Relaxed structures: Na2SnGeTe4

In Na2SnGeTe4, every Na atom was replaced by K or Cu. Each began in the structure of Na2SnGeTe4, and the atoms and the lattice relaxed within its symmetry.

Na2SnGeTe4 (Fmm2), relaxed in PBEsol:
{"group": "Fmm2", "cell": {"a": 8.356, "b": 10.431, "c": 13.31}, "sites": [["Ge", "4a", 0, 0, 0.757], ["Na", "8b", 0.25, 0.25, 0.4982], ["Sn", "4a", 0, 0, 0.2267], ["Te", "8c", 0, 0.2176, 0.6645], ["Te", "8d", 0.25, 0, 0.3791]]}

K2SnGeTe4 (Fmm2), unstable to distortion according to a learned potential, relaxed in r2SCAN:
{"group": "Fmm2", "cell": {"a": 8.503, "b": 10.529, "c": 15.522}, "sites": [["Ge", "4a", 0, 0, 0.7573], ["K", "8b", 0.25, 0.25, 0.0039], ["Sn", "4a", 0, 0, 0.2312], ["Te", "8c", 0, 0.2109, 0.6748], ["Te", "8d", 0.2498, 0, 0.8607]]}

K2SnGeTe4 (Fmm2), unstable to distortion according to a learned potential, relaxed in HSE06:
{"group": "Fmm2", "cell": {"a": 8.52, "b": 10.53, "c": 15.532}, "sites": [["Ge", "4a", 0, 0, 0.757], ["K", "8b", 0.25, 0.25, 0.0039], ["Sn", "4a", 0, 0, 0.2323], ["Te", "8c", 0, 0.2106, 0.6748], ["Te", "8d", 0.2479, 0, 0.8602]]}

Cu2SnGeTe4 (Fmm2), held on the lattice of Na2SnGeTe4, relaxed in PBEsol:
{"group": "Fmm2", "cell": {"a": 8.359, "b": 10.441, "c": 13.306}, "sites": [["Cu", "8b", 0.25, 0.25, 0.0142], ["Ge", "4a", 0, 0, 0.7535], ["Sn", "4a", 0, 0, 0.2454], ["Te", "8c", 0, 0.239, 0.1232], ["Te", "8d", 0.2444, 0, 0.8968]]}

Cu2SnGeTe4 (Fmm2), held on the lattice of Na2SnGeTe4, relaxed in r2SCAN:
{"group": "Fmm2", "cell": {"a": 8.461, "b": 10.517, "c": 13.374}, "sites": [["Cu", "8b", 0.25, 0.25, 0.022], ["Ge", "4a", 0, 0, 0.7491], ["Sn", "4a", 0, 0, 0.2436], ["Te", "8c", 0, 0.234, 0.1265], ["Te", "8d", 0.2452, 0, 0.8886]]}

Cu2SnGeTe4 (Fmm2), held on the lattice of Na2SnGeTe4, relaxed in HSE06:
{"group": "Fmm2", "cell": {"a": 8.456, "b": 10.491, "c": 13.485}, "sites": [["Cu", "8b", 0.25, 0.25, 0.0267], ["Ge", "4a", 0, 0, 0.7432], ["Sn", "4a", 0, 0, 0.2442], ["Te", "8c", 0, 0.2294, 0.1321], ["Te", "8d", 0.2437, 0, 0.8811]]}
